LiNa3O2 (Ibam)

LiNa3O2 was built from LiAg3O2 (Ibam) by replacing Ag by Na.

Method
Our DFT code relaxed the cell in PBE, with our DFT code's soft PAW datasets, plane waves to 420 eV, Gaussian smearing of 0.02 eV. That geometry also served for the hybrid HSE06@PBE (GPAW). A copy was also relaxed with the machine-learned potential MACE-MPA-0.

Computing times, on virtual CPUs of a shared Intel Xeon (Granite Rapids) server
Method | k-points | One run
PBE (our DFT code) | 6×6×6 | 49 s on 1 CPU
HSE06@PBE (GPAW) | 3×3×3 | not given
MACE-MPA-0 | n/a | under 1 s on 1 CPU
One run is the wall time to compute the 12-atom cell from scratch, at fixed geometry with those k-points, plus any analysis of its bands, orbitals and charges, which differs between methods.

A machine-learned potential finds that this structure, once disturbed, distorts and gains at least 174 meV per atom.

Structure
{"space_group": "Ibam (No. 72)", "abc_angstrom": [5.611, 11.126, 5.861], "angles": [90, 90, 90], "sites": [["Li", "4b", 0, 0.5, 0.25], ["O", "8j", 0.3239, 0.109, 0], ["Na", "8e", 0.25, 0.25, 0.25], ["Na", "4c", 0, 0, 0]]}

Li has 4 O at 2.14 Å.

Stability
At 0 K, PBE finds it unstable, with imaginary vibration at the zone centre (down to 140i cm⁻¹).

Properties
Property | PBE | HSE06@PBE | MACE-MPA-0
Band gap (eV) | 0.82 | 2.10 | n/a
Formation energy (eV/atom) | −1.125 | n/a | −1.224
Volume per atom (Å³) | 15.24 | n/a | 15.47
Bulk modulus (GPa) | 35 | n/a | 34
Harmonic-mean electron mass (m_e) | 0.263 | n/a | n/a
Shear modulus (GPa) | 10 | n/a | 9
Debye temperature from elasticity (K) | 310 | n/a | 286

In PBE the gap is direct; the valence edge is mainly O p; the conduction edge is mainly Na s.